Computed properties of RnF3 (P21/c)

RnF3 was modelled from XeF3 (P21/c) by replacing Xe by Rn.

Our DFT code relaxed the cell in r2SCAN+D3(BJ), with our DFT code's soft PAW datasets, plane waves to 660 eV, Gaussian smearing of 0.02 eV. That geometry also served for the hybrid HSE06+D3(BJ) (VASP) and the hybrid HISS+SOC (our DFT code). A copy was also relaxed with rVV10 (our DFT code).

Computing times, on virtual CPUs of a shared AMD EPYC server
Method | k-points | One run
r2SCAN+D3(BJ) (our DFT code) | 4×4×4 | 85 s on 2 CPUs
r2SCAN+D3(BJ) (VASP) | 4×4×4 | not given
rVV10 (our DFT code) | 4×4×4 | 68 s on 2 CPUs
v2-sregTM (VASP) | 4×4×4 | not given
HSE06+D3(BJ) (VASP) | 3×3×3 | not given
HISS+SOC (our DFT code) | 3×3×3 | 6 min on 16 CPUs
One run is the wall time to compute the 16-atom cell from scratch, at fixed geometry with those k-points, plus any analysis of its bands, orbitals and charges, which differs between methods. Semilocal runs correct the energies, forces and stresses of HSE06+D3(BJ) (VASP) and HISS+SOC (our DFT code) for a coarse k-mesh, and a single run's time leaves them out.

Spin-orbit coupling splits the 6p bands of Rn by 2 eV or more, so the gaps, masses and densities of states of a method without it are rough. HISS is a doubly range-separated hybrid on PBE, with exact exchange only at middle range. The HSE06+D3(BJ) k-mesh is coarse, which can put its gap about 0.05 eV off.

{"space_group": "P21/c (No. 14)", "abc_angstrom": [6.535, 7.348, 6.33], "angles": [90, 93.31, 90], "sites": [["F", "4e", 0.186, 0.8102, 0.168], ["F", "4e", 0.2105, 0.4046, 0.03], ["F", "4e", 0.4853, 0.093, 0.1959], ["Rn", "2a", 0, 0, 0], ["Rn", "2d", 0.5, 0, 0.5]]}

Property | Method and value
Band gap (eV) | r2SCAN+D3(BJ) gives 3.26, HSE06+D3(BJ) gives 4.29, rVV10 gives 2.39, HISS+SOC gives 3.62
Formation energy (eV/atom) | r2SCAN+D3(BJ) gives −0.935, rVV10 gives −0.999
Volume per atom (Å³) | r2SCAN+D3(BJ) gives 18.97, rVV10 gives 18.85
Bulk modulus (GPa) | rVV10 gives 19
Harmonic-mean electron mass (m_e) | r2SCAN+D3(BJ) gives 1.424, rVV10 gives 1.315
Shear modulus (GPa) | rVV10 gives 9
Highest TO phonon at Γ (cm⁻¹) | rVV10 gives 504

In r2SCAN+D3(BJ) the gap is direct; the valence edge is mainly Rn p and F p; the conduction edge is mainly Rn p and F p.

At 0 K, rVV10 finds no imaginary vibration at the zone centre.